Relaxed structures: Sr2CuO3

Biaxial strain was applied to Sr2CuO3 in the (001) plane. Positive strain is tensile. The atoms and the rest of the lattice relaxed, so that the only stress is the imposed one.

Sr2CuO3 (Immm), relaxed in HSE12 (our DFT code):
{"group": "Immm", "cell": {"a": 3.492, "b": 3.934, "c": 12.576}, "sites": [["Cu", "2a", 0, 0, 0], ["O", "2d", 0, 0.5, 0], ["O", "4i", 0, 0, 0.1538], ["Sr", "4i", 0, 0, 0.353]]}

Sr2CuO3 (Immm), relaxed in optB88-vdW (SIESTA):
{"group": "Immm", "cell": {"a": 3.518, "b": 3.959, "c": 12.719}, "sites": [["Cu", "2a", 0, 0, 0], ["O", "2d", 0, 0.5, 0], ["O", "4i", 0, 0, 0.1554], ["Sr", "4i", 0, 0, 0.3527]]}

Sr2CuO3 (Immm), -1.2% biaxial strain in the (001) plane, relaxed in r2SCAN (our DFT code):
{"group": "Immm", "cell": {"a": 3.468, "b": 3.882, "c": 12.686}, "sites": [["Cu", "2a", 0, 0, 0], ["O", "2d", 0, 0.5, 0], ["O", "4i", 0, 0, 0.154], ["Sr", "4i", 0, 0, 0.353]]}

Sr2CuO3 (Immm), -1.2% biaxial strain in the (001) plane, relaxed in PBEsol (our DFT code):
{"group": "Immm", "cell": {"a": 3.445, "b": 3.865, "c": 12.571}, "sites": [["Cu", "2a", 0, 0, 0], ["O", "2d", 0, 0.5, 0], ["O", "4i", 0, 0, 0.1545], ["Sr", "4i", 0, 0, 0.353]]}

Sr2CuO3 (Immm), -1.2% biaxial strain in the (001) plane, relaxed in HSE06 (our DFT code):
{"group": "Immm", "cell": {"a": 3.46, "b": 3.893, "c": 12.702}, "sites": [["Cu", "2a", 0, 0, 0], ["O", "2d", 0, 0.5, 0], ["O", "4i", 0, 0, 0.1539], ["Sr", "4i", 0, 0, 0.3529]]}

Sr2CuO3 (Immm), -1.2% biaxial strain in the (001) plane, relaxed in HSE12 (our DFT code):
{"group": "Immm", "cell": {"a": 3.45, "b": 3.886, "c": 12.682}, "sites": [["Cu", "2a", 0, 0, 0], ["O", "2d", 0, 0.5, 0], ["O", "4i", 0, 0, 0.1538], ["Sr", "4i", 0, 0, 0.3529]]}

Sr2CuO3 (Immm), +1.2% biaxial strain in the (001) plane, relaxed in r2SCAN (our DFT code):
{"group": "Immm", "cell": {"a": 3.552, "b": 3.976, "c": 12.495}, "sites": [["Cu", "2a", 0, 0, 0], ["O", "2d", 0, 0.5, 0], ["O", "4i", 0, 0, 0.1541], ["Sr", "4i", 0, 0, 0.3534]]}

Sr2CuO3 (Immm), +1.2% biaxial strain in the (001) plane, relaxed in PBEsol (our DFT code):
{"group": "Immm", "cell": {"a": 3.529, "b": 3.959, "c": 12.385}, "sites": [["Cu", "2a", 0, 0, 0], ["O", "2d", 0, 0.5, 0], ["O", "4i", 0, 0, 0.1546], ["Sr", "4i", 0, 0, 0.3534]]}

Sr2CuO3 (Immm), +1.2% biaxial strain in the (001) plane, relaxed in HSE06 (our DFT code):
{"group": "Immm", "cell": {"a": 3.544, "b": 3.987, "c": 12.498}, "sites": [["Cu", "2a", 0, 0, 0], ["O", "2d", 0, 0.5, 0], ["O", "4i", 0, 0, 0.1541], ["Sr", "4i", 0, 0, 0.3532]]}

Sr2CuO3 (Immm), +1.2% biaxial strain in the (001) plane, relaxed in HSE12 (our DFT code):
{"group": "Immm", "cell": {"a": 3.534, "b": 3.981, "c": 12.477}, "sites": [["Cu", "2a", 0, 0, 0], ["O", "2d", 0, 0.5, 0], ["O", "4i", 0, 0, 0.154], ["Sr", "4i", 0, 0, 0.3531]]}

Sr2CuO3 (Immm), +2.4% biaxial strain in the (001) plane, relaxed in r2SCAN (our DFT code):
{"group": "Immm", "cell": {"a": 3.594, "b": 4.023, "c": 12.408}, "sites": [["Cu", "2a", 0, 0, 0], ["O", "2d", 0, 0.5, 0], ["O", "4i", 0, 0, 0.1543], ["Sr", "4i", 0, 0, 0.3536]]}

Sr2CuO3 (Immm), +2.4% biaxial strain in the (001) plane, relaxed in PBEsol (our DFT code):
{"group": "Immm", "cell": {"a": 3.571, "b": 4.006, "c": 12.301}, "sites": [["Cu", "2a", 0, 0, 0], ["O", "2d", 0, 0.5, 0], ["O", "4i", 0, 0, 0.1548], ["Sr", "4i", 0, 0, 0.3535]]}

Sr2CuO3 (Immm), +2.4% biaxial strain in the (001) plane, relaxed in HSE06 (our DFT code):
{"group": "Immm", "cell": {"a": 3.586, "b": 4.035, "c": 12.405}, "sites": [["Cu", "2a", 0, 0, 0], ["O", "2d", 0, 0.5, 0], ["O", "4i", 0, 0, 0.1543], ["Sr", "4i", 0, 0, 0.3533]]}

Sr2CuO3 (Immm), +2.4% biaxial strain in the (001) plane, relaxed in HSE12 (our DFT code):
{"group": "Immm", "cell": {"a": 3.576, "b": 4.028, "c": 12.384}, "sites": [["Cu", "2a", 0, 0, 0], ["O", "2d", 0, 0.5, 0], ["O", "4i", 0, 0, 0.1541], ["Sr", "4i", 0, 0, 0.3533]]}

Sr2CuO3 (Immm), +2.4% biaxial strain in the (001) plane, relaxed in optB88-vdW (SIESTA):
{"group": "Immm", "cell": {"a": 3.603, "b": 4.054, "c": 12.542}, "sites": [["Cu", "2a", 0, 0, 0], ["O", "2d", 0, 0.5, 0], ["O", "4i", 0, 0, 0.1555], ["Sr", "4i", 0, 0, 0.3531]]}

Sr2CuO3 (Immm), +2.4% biaxial strain in the (001) plane, other dimensions held, relaxed in r2SCAN (our DFT code):
{"group": "Immm", "cell": {"a": 3.594, "b": 4.023, "c": 12.588}, "sites": [["Cu", "2a", 0, 0, 0], ["O", "2d", 0, 0.5, 0], ["O", "4i", 0, 0, 0.1535], ["Sr", "4i", 0, 0, 0.3537]]}

Sr2CuO3 (Immm), +2.4% biaxial strain in the (001) plane, other dimensions held, relaxed in PBEsol (our DFT code):
{"group": "Immm", "cell": {"a": 3.571, "b": 4.006, "c": 12.475}, "sites": [["Cu", "2a", 0, 0, 0], ["O", "2d", 0, 0.5, 0], ["O", "4i", 0, 0, 0.154], ["Sr", "4i", 0, 0, 0.3537]]}

Sr2CuO3 (Immm), +2.4% biaxial strain in the (001) plane, other dimensions held, relaxed in HSE06 (our DFT code):
{"group": "Immm", "cell": {"a": 3.586, "b": 4.035, "c": 12.597}, "sites": [["Cu", "2a", 0, 0, 0], ["O", "2d", 0, 0.5, 0], ["O", "4i", 0, 0, 0.1535], ["Sr", "4i", 0, 0, 0.3535]]}

Sr2CuO3 (Immm), +2.4% biaxial strain in the (001) plane, other dimensions held, relaxed in HSE12 (our DFT code):
{"group": "Immm", "cell": {"a": 3.576, "b": 4.028, "c": 12.576}, "sites": [["Cu", "2a", 0, 0, 0], ["O", "2d", 0, 0.5, 0], ["O", "4i", 0, 0, 0.1533], ["Sr", "4i", 0, 0, 0.3535]]}
